Relaxed structures: AgIn2

In AgIn2, one Ag atom in 8 was replaced by Cu, Cd or Au. All runs used one cell of 24 atoms, in which the atoms and the lattice relaxed.

AgIn2 (I4/mcm), relaxed in r2SCAN+D3(BJ) (doubtful: the k-mesh, or the interpolation on it, may be too coarse):
{"group": "I4/mcm", "cell": {"a": 6.869, "c": 5.565}, "sites": [["Ag", "4a", 0, 0, 0.25], ["In", "8h", 0.1546, 0.3454, 0.5]]}

Cu substituting for Ag in AgIn2 (I4/mcm), 1 in 8, relaxed in r2SCAN (doubtful: the k-mesh, or the interpolation on it, may be too coarse):
{"group": "I422", "cell": {"a": 9.739, "c": 11.153}, "sites": [["Ag", "2a", 0, 0, 0], ["Ag", "4c", 0, 0.5, 0], ["Ag", "4d", 0, 0.5, 0.25], ["Ag", "4e", 0, 0, 0.255], ["Cu", "2b", 0, 0, 0.5], ["In", "16k", 0.0935, 0.2451, 0.3802], ["In", "16k", 0.095, 0.2492, 0.8732]]}

Cu substituting for Ag in AgIn2 (I4/mcm), 1 in 8, relaxed in PBEsol (doubtful: the k-mesh, or the interpolation on it, may be too coarse):
{"group": "I422", "cell": {"a": 9.649, "c": 11.045}, "sites": [["Ag", "2a", 0, 0, 0], ["Ag", "4c", 0, 0.5, 0], ["Ag", "4d", 0, 0.5, 0.25], ["Ag", "4e", 0, 0, 0.2555], ["Cu", "2b", 0, 0, 0.5], ["In", "16k", 0.0939, 0.2458, 0.3796], ["In", "16k", 0.0946, 0.2491, 0.8734]]}

Cu substituting for Ag in AgIn2 (I4/mcm), 1 in 8, relaxed in r2SCAN+D3(BJ) (doubtful: the k-mesh, or the interpolation on it, may be too coarse):
{"group": "I422", "cell": {"a": 9.665, "c": 11.067}, "sites": [["Ag", "2a", 0, 0, 0], ["Ag", "4c", 0, 0.5, 0], ["Ag", "4d", 0, 0.5, 0.25], ["Ag", "4e", 0, 0, 0.2549], ["Cu", "2b", 0, 0, 0.5], ["In", "16k", 0.0935, 0.2452, 0.38], ["In", "16k", 0.0954, 0.2492, 0.8733]]}

Cu substituting for Ag in AgIn2 (I4/mcm), 1 in 8, relaxed in HSE06 (doubtful: the k-mesh, or the interpolation on it, may be too coarse):
{"group": "I422", "cell": {"a": 9.794, "c": 11.2}, "sites": [["Ag", "2a", 0, 0, 0], ["Ag", "4c", 0, 0.5, 0], ["Ag", "4d", 0, 0.5, 0.25], ["Ag", "4e", 0, 0, 0.2552], ["Cu", "2b", 0, 0, 0.5], ["In", "16k", 0.0938, 0.2459, 0.3793], ["In", "16k", 0.095, 0.2492, 0.8736]]}

Cu substituting for Ag in AgIn2 (I4/mcm), 1 in 8, relaxed in HSEsol (doubtful: the k-mesh, or the interpolation on it, may be too coarse):
{"group": "I422", "cell": {"a": 9.641, "c": 11.038}, "sites": [["Ag", "2a", 0, 0, 0], ["Ag", "4c", 0, 0.5, 0], ["Ag", "4d", 0, 0.5, 0.25], ["Ag", "4e", 0, 0, 0.2552], ["Cu", "2b", 0, 0, 0.5], ["In", "16k", 0.0935, 0.2459, 0.3794], ["In", "16k", 0.0949, 0.2491, 0.8736]]}

Cd substituting for Ag in AgIn2 (I4/mcm), 1 in 8, relaxed in r2SCAN (doubtful: the k-mesh, or the interpolation on it, may be too coarse):
{"group": "I422", "cell": {"a": 9.862, "c": 11.213}, "sites": [["Ag", "2a", 0, 0, 0], ["Ag", "4c", 0, 0.5, 0], ["Ag", "4d", 0, 0.5, 0.25], ["Ag", "4e", 0, 0, 0.2506], ["Cd", "2b", 0, 0, 0.5], ["In", "16k", 0.0943, 0.2497, 0.8751], ["In", "16k", 0.0985, 0.2553, 0.3721]]}

Cd substituting for Ag in AgIn2 (I4/mcm), 1 in 8, relaxed in PBEsol (doubtful: the k-mesh, or the interpolation on it, may be too coarse):
{"group": "I422", "cell": {"a": 9.762, "c": 11.105}, "sites": [["Ag", "2a", 0, 0, 0], ["Ag", "4c", 0, 0.5, 0], ["Ag", "4d", 0, 0.5, 0.25], ["Ag", "4e", 0, 0, 0.2506], ["Cd", "2b", 0, 0, 0.5], ["In", "16k", 0.0943, 0.2497, 0.875], ["In", "16k", 0.098, 0.255, 0.3724]]}

Cd substituting for Ag in AgIn2 (I4/mcm), 1 in 8, relaxed in r2SCAN+D3(BJ) (doubtful: the k-mesh, or the interpolation on it, may be too coarse):
{"group": "I422", "cell": {"a": 9.785, "c": 11.123}, "sites": [["Ag", "2a", 0, 0, 0], ["Ag", "4c", 0, 0.5, 0], ["Ag", "4d", 0, 0.5, 0.25], ["Ag", "4e", 0, 0, 0.2507], ["Cd", "2b", 0, 0, 0.5], ["In", "16k", 0.0944, 0.2497, 0.875], ["In", "16k", 0.0986, 0.2551, 0.3723]]}

Cd substituting for Ag in AgIn2 (I4/mcm), 1 in 8, relaxed in HSE06 (doubtful: the k-mesh, or the interpolation on it, may be too coarse):
{"group": "I422", "cell": {"a": 9.914, "c": 11.256}, "sites": [["Ag", "2a", 0, 0, 0], ["Ag", "4c", 0, 0.5, 0], ["Ag", "4d", 0, 0.5, 0.25], ["Ag", "4e", 0, 0, 0.2505], ["Cd", "2b", 0, 0, 0.5], ["In", "16k", 0.0946, 0.2498, 0.875], ["In", "16k", 0.0983, 0.2551, 0.3724]]}

Cd substituting for Ag in AgIn2 (I4/mcm), 1 in 8, relaxed in HSEsol (doubtful: the k-mesh, or the interpolation on it, may be too coarse):
{"group": "I422", "cell": {"a": 9.746, "c": 11.101}, "sites": [["Ag", "2a", 0, 0, 0], ["Ag", "4c", 0, 0.5, 0], ["Ag", "4d", 0, 0.5, 0.25], ["Ag", "4e", 0, 0, 0.2505], ["Cd", "2b", 0, 0, 0.5], ["In", "16k", 0.0943, 0.2498, 0.875], ["In", "16k", 0.098, 0.255, 0.3724]]}

Au substituting for Ag in AgIn2 (I4/mcm), 1 in 8, relaxed in r2SCAN (doubtful: the k-mesh, or the interpolation on it, may be too coarse):
{"group": "I422", "cell": {"a": 9.77, "c": 11.25}, "sites": [["Ag", "2a", 0, 0, 0], ["Ag", "4c", 0, 0.5, 0], ["Ag", "4d", 0, 0.5, 0.25], ["Ag", "4e", 0, 0, 0.2474], ["Au", "2b", 0, 0, 0.5], ["In", "16k", 0.0943, 0.2489, 0.3757], ["In", "16k", 0.0964, 0.2503, 0.8748]]}

Au substituting for Ag in AgIn2 (I4/mcm), 1 in 8, relaxed in PBEsol (doubtful: the k-mesh, or the interpolation on it, may be too coarse):
{"group": "I422", "cell": {"a": 9.681, "c": 11.127}, "sites": [["Ag", "2a", 0, 0, 0], ["Ag", "4c", 0, 0.5, 0], ["Ag", "4d", 0, 0.5, 0.25], ["Ag", "4e", 0, 0, 0.248], ["Au", "2b", 0, 0, 0.5], ["In", "16k", 0.0947, 0.2494, 0.3754], ["In", "16k", 0.0959, 0.2502, 0.8748]]}

Au substituting for Ag in AgIn2 (I4/mcm), 1 in 8, relaxed in r2SCAN+D3(BJ) (doubtful: the k-mesh, or the interpolation on it, may be too coarse):
{"group": "I422", "cell": {"a": 9.698, "c": 11.162}, "sites": [["Ag", "2a", 0, 0, 0], ["Ag", "4c", 0, 0.5, 0], ["Ag", "4d", 0, 0.5, 0.25], ["Ag", "4e", 0, 0, 0.2475], ["Au", "2b", 0, 0, 0.5], ["In", "16k", 0.0944, 0.2491, 0.3753], ["In", "16k", 0.0968, 0.2503, 0.875]]}

Au substituting for Ag in AgIn2 (I4/mcm), 1 in 8, relaxed in HSE06 (doubtful: the k-mesh, or the interpolation on it, may be too coarse):
{"group": "I422", "cell": {"a": 9.823, "c": 11.274}, "sites": [["Ag", "2a", 0, 0, 0], ["Ag", "4c", 0, 0.5, 0], ["Ag", "4d", 0, 0.5, 0.25], ["Ag", "4e", 0, 0, 0.248], ["Au", "2b", 0, 0, 0.5], ["In", "16k", 0.0945, 0.2487, 0.3761], ["In", "16k", 0.0963, 0.2502, 0.8746]]}

Au substituting for Ag in AgIn2 (I4/mcm), 1 in 8, relaxed in HSEsol (doubtful: the k-mesh, or the interpolation on it, may be too coarse):
{"group": "I422", "cell": {"a": 9.668, "c": 11.117}, "sites": [["Ag", "2a", 0, 0, 0], ["Ag", "4c", 0, 0.5, 0], ["Ag", "4d", 0, 0.5, 0.25], ["Ag", "4e", 0, 0, 0.248], ["Au", "2b", 0, 0, 0.5], ["In", "16k", 0.0944, 0.249, 0.3757], ["In", "16k", 0.0964, 0.2502, 0.8749]]}
